Relaxed structures: Y3Ni2Si2

Films of Y3Ni2Si2 with (100) faces were cut to different thicknesses. Each has the bulk's composition, and bare surfaces. Indices refer to the conventional cell of the ordered crystal (Immm). The in-plane lattice was held at the bulk's, and all atoms relaxed.

Y3Ni2Si2 (Immm), relaxed in r2SCAN:
{"group": "Immm", "cell": {"a": 4.051, "b": 4.139, "c": 16.793}, "sites": [["Ni", "4i", 0, 0, 0.431], ["Si", "4j", 0, 0.5, 0.1365], ["Y", "2a", 0, 0, 0], ["Y", "4j", 0, 0.5, 0.3197]]}

Y3Ni2Si2 (Immm), relaxed in PBEsol:
{"group": "Immm", "cell": {"a": 4.019, "b": 4.056, "c": 16.752}, "sites": [["Ni", "4i", 0, 0, 0.4309], ["Si", "4j", 0, 0.5, 0.1374], ["Y", "2a", 0, 0, 0], ["Y", "4j", 0, 0.5, 0.3188]]}

Y3Ni2Si2 (Immm), relaxed in r2SCAN+rVV10:
{"group": "Immm", "cell": {"a": 4.042, "b": 4.122, "c": 16.754}, "sites": [["Ni", "4i", 0, 0, 0.4311], ["Si", "4j", 0, 0.5, 0.1367], ["Y", "2a", 0, 0, 0], ["Y", "4j", 0, 0.5, 0.3195]]}

The (100) surface of Y3Ni2Si2 (Immm), 4.0 Å film, relaxed in r2SCAN:
14
Lattice="16.7932 0 0 0 4.1392 0 0 0 15.0094" pbc="T T F"
Y 3.108 0 6.405
Y 13.685 0 6.405
Ni 1.146 2.07 6.406
Ni 15.648 2.07 6.406
Si 6.068 0 6.738
Si 10.726 0 6.738
Y 8.397 2.07 6.905
Y 0 0 8.104
Si 2.329 2.07 8.271
Si 14.464 2.07 8.271
Ni 7.251 0 8.603
Ni 9.542 0 8.603
Y 5.289 2.07 8.605
Y 11.504 2.07 8.605

The (100) surface of Y3Ni2Si2 (Immm), 4.0 Å film, relaxed in PBEsol:
14
Lattice="16.7523 0 0 0 4.0563 0 0 0 15.0094" pbc="T T F"
Y 3.106 0 6.426
Y 13.646 0 6.426
Ni 1.147 2.028 6.425
Ni 15.605 2.028 6.425
Si 6.052 0 6.707
Si 10.7 0 6.707
Y 8.376 2.028 6.921
Y 0 0 8.088
Si 2.324 2.028 8.303
Si 14.428 2.028 8.303
Ni 7.229 0 8.585
Ni 9.523 0 8.585
Y 5.27 2.028 8.583
Y 11.482 2.028 8.583

The (100) surface of Y3Ni2Si2 (Immm), 4.0 Å film, relaxed in r2SCAN+rVV10:
14
Lattice="16.7546 0 0 0 4.1222 0 0 0 15.0094" pbc="T T F"
Y 3.096 0 6.402
Y 13.659 0 6.402
Ni 1.141 2.061 6.418
Ni 15.613 2.061 6.418
Si 6.051 0 6.727
Si 10.704 0 6.727
Y 8.377 2.061 6.889
Y 0 0 8.121
Si 2.326 2.061 8.283
Si 14.428 2.061 8.283
Ni 7.236 0 8.591
Ni 9.519 0 8.591
Y 5.282 2.061 8.607
Y 11.473 2.061 8.607

The (100) surface of Y3Ni2Si2 (Immm), 6.0 Å film, relaxed in r2SCAN:
21
Lattice="16.7932 0 0 0 4.1392 0 0 0 17.0188" pbc="T T F"
Y 3.056 0 6.526
Si 6.165 0 6.529
Si 10.628 0 6.529
Y 13.737 0 6.526
Y 8.397 2.07 6.521
Ni 1.134 2.07 6.718
Ni 15.66 2.07 6.718
Y 0 0 8.509
Ni 7.275 0 8.509
Ni 9.518 0 8.509
Si 2.465 2.07 8.509
Y 5.379 2.07 8.509
Y 11.414 2.07 8.509
Si 14.328 2.07 8.509
Ni 1.134 2.07 10.3
Ni 15.66 2.07 10.3
Y 3.056 0 10.493
Si 6.165 0 10.489
Si 10.628 0 10.489
Y 13.737 0 10.493
Y 8.397 2.07 10.498

The (100) surface of Y3Ni2Si2 (Immm), 6.0 Å film, relaxed in PBEsol:
21
Lattice="16.7523 0 0 0 4.0563 0 0 0 17.0188" pbc="T T F"
Y 3.054 0 6.538
Si 6.136 0 6.523
Si 10.616 0 6.523
Y 13.698 0 6.538
Y 8.376 2.028 6.584
Ni 1.135 2.028 6.717
Ni 15.617 2.028 6.717
Y 0 0 8.509
Ni 7.246 0 8.509
Ni 9.506 0 8.509
Si 2.46 2.028 8.509
Y 5.339 2.028 8.509
Y 11.413 2.028 8.509
Si 14.292 2.028 8.509
Ni 1.135 2.028 10.302
Ni 15.617 2.028 10.302
Y 8.376 2.028 10.435
Y 3.054 0 10.48
Si 6.136 0 10.496
Si 10.616 0 10.496
Y 13.698 0 10.48

The (100) surface of Y3Ni2Si2 (Immm), 6.0 Å film, relaxed in r2SCAN+rVV10:
21
Lattice="16.7546 0 0 0 4.1222 0 0 0 17.0188" pbc="T T F"
Y 3.045 0 6.519
Si 6.149 0 6.527
Si 10.606 0 6.527
Y 13.709 0 6.519
Y 8.377 2.061 6.525
Ni 1.13 2.061 6.717
Ni 15.625 2.061 6.717
Y 0 0 8.509
Ni 7.257 0 8.509
Ni 9.497 0 8.509
Si 2.457 2.061 8.509
Y 5.361 2.061 8.509
Y 11.393 2.061 8.509
Si 14.298 2.061 8.509
Ni 1.13 2.061 10.302
Ni 15.625 2.061 10.302
Y 3.045 0 10.5
Si 6.149 0 10.492
Si 10.606 0 10.492
Y 13.709 0 10.5
Y 8.377 2.061 10.494

The (100) surface of Y3Ni2Si2 (Immm), 8.0 Å film, relaxed in r2SCAN:
28
Lattice="16.7932 0 0 0 4.1392 0 0 0 19.0282" pbc="T T F"
Y 3.057 0 6.46
Y 13.736 0 6.46
Si 6.152 0 6.645
Si 10.642 0 6.645
Ni 1.141 2.07 6.566
Ni 15.653 2.07 6.566
Y 8.397 2.07 6.672
Y 0 0 8.351
Si 2.381 2.07 8.425
Si 14.413 2.07 8.425
Y 5.358 2.07 8.536
Y 11.435 2.07 8.536
Ni 7.262 0 8.663
Ni 9.531 0 8.663
Ni 1.135 2.07 10.365
Ni 15.659 2.07 10.365
Y 3.038 0 10.492
Y 13.755 0 10.492
Si 6.016 0 10.603
Si 10.777 0 10.603
Y 8.397 2.07 10.678
Y 0 0 12.356
Si 2.245 2.07 12.383
Si 14.548 2.07 12.383
Ni 7.256 0 12.462
Ni 9.537 0 12.462
Y 5.339 2.07 12.568
Y 11.454 2.07 12.568

The (100) surface of Y3Ni2Si2 (Immm), 8.0 Å film, relaxed in PBEsol:
28
Lattice="16.7523 0 0 0 4.0563 0 0 0 19.0282" pbc="T T F"
Y 3.052 0 6.491
Y 13.7 0 6.491
Si 6.096 0 6.621
Si 10.656 0 6.621
Ni 1.139 2.028 6.585
Ni 15.613 2.028 6.585
Y 8.376 2.028 6.742
Y 0 0 8.349
Si 2.37 2.028 8.449
Si 14.382 2.028 8.449
Y 5.324 2.028 8.548
Y 11.428 2.028 8.548
Ni 7.238 0 8.622
Ni 9.514 0 8.622
Ni 1.138 2.028 10.406
Ni 15.614 2.028 10.406
Y 3.052 0 10.48
Y 13.7 0 10.48
Si 6.006 0 10.579
Si 10.746 0 10.579
Y 8.376 2.028 10.679
Y 0 0 12.287
Ni 7.237 0 12.444
Ni 9.515 0 12.444
Si 2.28 2.028 12.407
Si 14.472 2.028 12.407
Y 5.324 2.028 12.537
Y 11.428 2.028 12.537

The (100) surface of Y3Ni2Si2 (Immm), 8.0 Å film, relaxed in r2SCAN+rVV10:
28
Lattice="16.7546 0 0 0 4.1222 0 0 0 19.0282" pbc="T T F"
Y 3.045 0 6.457
Y 13.71 0 6.457
Si 6.128 0 6.635
Si 10.627 0 6.635
Ni 1.136 2.061 6.573
Ni 15.619 2.061 6.573
Y 8.377 2.061 6.673
Y 0 0 8.36
Si 2.371 2.061 8.432
Si 14.383 2.061 8.432
Y 5.341 2.061 8.536
Y 11.413 2.061 8.536
Ni 7.245 0 8.651
Ni 9.51 0 8.651
Ni 1.132 2.061 10.378
Ni 15.622 2.061 10.378
Y 3.036 0 10.492
Y 13.718 0 10.492
Si 6.006 0 10.596
Si 10.749 0 10.596
Y 8.377 2.061 10.668
Y 0 0 12.355
Si 2.249 2.061 12.393
Si 14.505 2.061 12.393
Ni 7.241 0 12.455
Ni 9.513 0 12.455
Y 5.332 2.061 12.571
Y 11.422 2.061 12.571

The (100) surface of Y3Ni2Si2 (Immm), 10.0 Å film, relaxed in r2SCAN:
35
Lattice="16.7932 0 0 0 4.1392 0 0 0 21.0376" pbc="T T F"
Y 3.015 0 6.513
Si 6.107 0 6.523
Si 10.686 0 6.523
Y 13.778 0 6.513
Ni 1.132 2.07 6.637
Y 8.397 2.07 6.575
Ni 15.661 2.07 6.637
Y 0 0 8.474
Ni 7.254 0 8.488
Ni 9.539 0 8.488
Si 2.362 2.07 8.501
Y 5.356 2.07 8.488
Y 11.437 2.07 8.488
Si 14.432 2.07 8.501
Y 3.032 0 10.519
Si 6.162 0 10.519
Si 10.631 0 10.519
Y 13.761 0 10.519
Ni 1.187 2.07 10.519
Y 8.397 2.07 10.519
Ni 15.607 2.07 10.519
Ni 7.254 0 12.55
Ni 9.539 0 12.55
Si 2.362 2.07 12.537
Si 14.432 2.07 12.537
Y 0 0 12.564
Y 5.356 2.07 12.55
Y 11.437 2.07 12.55
Ni 1.132 2.07 14.401
Ni 15.661 2.07 14.401
Y 3.015 0 14.524
Si 6.107 0 14.514
Si 10.686 0 14.514
Y 13.778 0 14.524
Y 8.397 2.07 14.463

The (100) surface of Y3Ni2Si2 (Immm), 10.0 Å film, relaxed in PBEsol:
35
Lattice="16.7523 0 0 0 4.0563 0 0 0 21.0376" pbc="T T F"
Y 3.016 0 6.54
Si 6.072 0 6.531
Si 10.68 0 6.531
Y 13.736 0 6.54
Ni 1.131 2.028 6.657
Y 8.376 2.028 6.665
Ni 15.622 2.028 6.657
Y 0 0 8.478
Ni 7.227 0 8.498
Ni 9.525 0 8.498
Si 2.362 2.028 8.517
Y 5.32 2.028 8.511
Y 11.433 2.028 8.511
Si 14.39 2.028 8.517
Y 3.032 0 10.519
Si 6.124 0 10.519
Si 10.628 0 10.519
Y 13.721 0 10.519
Ni 1.175 2.028 10.519
Y 8.376 2.028 10.519
Ni 15.578 2.028 10.519
Ni 7.227 0 12.54
Ni 9.525 0 12.54
Si 2.362 2.028 12.52
Y 5.32 2.028 12.527
Y 11.433 2.028 12.527
Si 14.39 2.028 12.52
Y 0 0 12.559
Ni 1.131 2.028 14.38
Y 8.376 2.028 14.373
Ni 15.622 2.028 14.38
Y 3.016 0 14.498
Si 6.072 0 14.506
Si 10.68 0 14.506
Y 13.736 0 14.498

The (100) surface of Y3Ni2Si2 (Immm), 10.0 Å film, relaxed in r2SCAN+rVV10:
35
Lattice="16.7546 0 0 0 4.1222 0 0 0 21.0376" pbc="T T F"
Y 3.007 0 6.511
Si 6.09 0 6.524
Si 10.665 0 6.524
Y 13.748 0 6.511
Ni 1.128 2.061 6.643
Y 8.377 2.061 6.582
Ni 15.626 2.061 6.643
Y 0 0 8.481
Ni 7.237 0 8.491
Ni 9.517 0 8.491
Si 2.356 2.061 8.505
Y 5.34 2.061 8.493
Y 11.415 2.061 8.493
Si 14.399 2.061 8.505
Y 3.028 0 10.519
Si 6.143 0 10.519
Si 10.612 0 10.519
Y 13.726 0 10.519
Ni 1.18 2.061 10.519
Y 8.377 2.061 10.519
Ni 15.574 2.061 10.519
Ni 7.237 0 12.547
Ni 9.517 0 12.547
Si 2.356 2.061 12.533
Y 5.34 2.061 12.544
Y 11.415 2.061 12.544
Si 14.399 2.061 12.533
Y 0 0 12.557
Ni 1.128 2.061 14.395
Ni 15.626 2.061 14.395
Y 3.007 0 14.527
Si 6.09 0 14.513
Si 10.665 0 14.513
Y 13.748 0 14.527
Y 8.377 2.061 14.455
